Crystal record: Au4Ag3Al (P4/mmm)

The starting structure is a calculated one from the Alexandria database (agm005988561).

How was it computed?
Our DFT code relaxed the cell in r2SCAN, with our DFT code's soft PAW datasets, plane waves to 500 eV, Gaussian smearing of 0.1 eV. A copy was also relaxed with PBEsol (our DFT code) and the machine-learned potential PET-OMat-S.

Computing times, on virtual CPUs of a shared AMD EPYC server
Method | k-points | One run
r2SCAN (our DFT code) | 13×13×3 | 54 s on 1 CPU
r2SCAN (VASP) | 13×13×3 | not given
PBEsol (our DFT code) | 13×13×3 | 34 s on 1 CPU
rMS-RPBEl (VASP) | 13×13×3 | not given
HSE06 (our DFT code) | 12×12×3 | 42 s on 12 CPUs
PET-OMat-S | n/a | under 1 s on 1 CPU
One run is the wall time to compute the 8-atom cell from scratch, at fixed geometry with those k-points, plus any analysis of its bands, orbitals and charges, which differs between methods.

The density of states is a broadened average over interpolated bands, and can be 20% or more from the value at the Fermi level itself.

What does the calculation predict?
Property | r2SCAN | PBEsol | PET-OMat-S
Formation energy (eV/atom) | −0.154 | −0.151 | −0.159
Volume per atom (Å³) | 17.06 | 16.56 | 17.51
Bulk modulus (GPa) | n/a | 141 | 110
Density of states at E_F (states/eV per atom) | 0.26 | 0.27 | n/a
Highest phonon at Γ (cm⁻¹) | n/a | 272 | 245

It has no band gap in r2SCAN. It has none in HSE06 either.

What is known of its stability?
At 0 K, PBEsol finds no imaginary vibration at the zone centre.

Where are the atoms?
{"space_group": "P4/mmm (No. 123)", "abc_angstrom": [2.983, 2.983, 15.338], "angles": [90, 90, 90], "sites": [["Al", "1b", 0, 0, 0.5], ["Ag", "1a", 0, 0, 0], ["Ag", "2g", 0, 0, 0.2576], ["Au", "2h", 0.5, 0.5, 0.129], ["Au", "2h", 0.5, 0.5, 0.3922]]}